Computed properties of Ta5TiC6 (Pmmm)

Ta5TiC6 was built from Ta5NbC6 (Pmmm; itself made from TaC by substitution) by replacing Nb by Ti.

We optimised the atoms and lattice with plane-wave PBE in GPAW, keeping the symmetry. For comparison we relaxed it with the machine-learned potential PET-MAD-S 1.6.

Computing times, on virtual CPUs of a shared server
Method | k-points | One run
PBE (GPAW) | 10×7×3 | 2.6 min on 6 CPUs
r2SCAN+rVV10 (VASP) | 10×7×3 | not given
PET-MAD-S 1.6 | n/a | under 1 s on 1 CPU
One run is the wall time to compute the 12-atom cell from scratch, at fixed geometry with those k-points, plus any analysis of its bands, orbitals and charges, which differs between methods.

The density of states is a broadened average over interpolated bands, and can be 20% or more from the value at the Fermi level itself. The formation energy's elemental references include diamond-cubic C.

data_Ta5TiC6
_symmetry_space_group_name_H-M 'Pmmm'
_symmetry_Int_Tables_number 47
_cell_length_a 3.147
_cell_length_b 4.471
_cell_length_c 9.445
_cell_angle_alpha 90
_cell_angle_beta 90
_cell_angle_gamma 90
loop_
_atom_site_label
_atom_site_fract_x
_atom_site_fract_y
_atom_site_fract_z
C1 0 0.5 0
C2 0 0.5 0.3325
C3 0.5 0 0.5
C4 0.5 0 0.1638
Ti1 0 0 0
Ta1 0 0 0.3321
Ta2 0.5 0.5 0.1639
Ta3 0.5 0.5 0.5

At 0 K, PET-MAD-S 1.6 finds no imaginary vibration in a supercell of 48 atoms.

Method | Formation energy (eV/atom) | Volume per atom (Å³) | Bulk modulus (GPa) | Density of states within 0.4 eV of E_F (states/eV per atom)
PBE | −0.719 | 11.08 | n/a | 0.31
PET-MAD-S 1.6 | −0.809 | 10.95 | 253 | n/a

It has no band gap in PBE.